Monoclinic Na2LiSc3N3Cl3 from first principles

Na2LiSc3N3Cl3 was derived from NaScNCl (R3m; itself made from CaO by substitution) by replacing 33.3% of the Na by Li in an ordered pattern.

Method
We optimised the atoms and lattice with plane-wave PBEsol in our DFT code, keeping the symmetry. We then ran the hybrid HSE06 (VASP) on the result. For comparison we relaxed it with the machine-learned potential PET-MAD-S 1.6.

Computing times, on virtual CPUs of a shared Intel Xeon (Granite Rapids) server
Method | k-points | One run
PBEsol (our DFT code) | 5×5×4 | 82 s on 1 CPU
HSE06 (VASP) | 3×3×2 | not given
PET-MAD-S 1.6 | n/a | under 1 s on 1 CPU
One run is the wall time to compute the 12-atom cell from scratch, at fixed geometry with those k-points, plus any analysis of its bands, orbitals and charges, which differs between methods.

Structure
Monoclinic, Cm (No. 8), with a = 5.801 Å, b = 10.046 Å, c = 6.607 Å, β = 107.0°
N 2a (0.274, 0, 0.792), 4b (0.260, 0.3382, 0.793)
Li 2a (0.540, 0, 0.617)
Na 4b (0.011, 0.1663, 0.533)
Cl 2a (0.737, 0, 0.224), 4b (0.243, 0.1646, 0.223)
Sc 2a (0.978, 0, 0.923), 4b (0.473, 0.1686, 0.923)

Stability
At 0 K, PBEsol finds no imaginary vibration at the zone centre.

Properties
Property | PBEsol | HSE06 | PET-MAD-S 1.6
Band gap (eV) | 3.43 | 4.74 | n/a
Formation energy (eV/atom) | −1.631 | n/a | −1.822
Volume per atom (Å³) | 15.34 | n/a | 15.48
Mean static permittivity | 12.5 | n/a | n/a
Bulk modulus (GPa) | 65 | n/a | 64
Long-wavelength refractive index | 2.21 | n/a | n/a
Shear modulus (GPa) | 40 | n/a | 45
Debye temperature from elasticity (K) | 485 | n/a | 510

In PBEsol the gap is nearly direct in this ordered cell; the valence edge is mainly N p; the conduction edge is mainly Sc d. mBJ in the program VASP has no result, as it failed a test of convergence.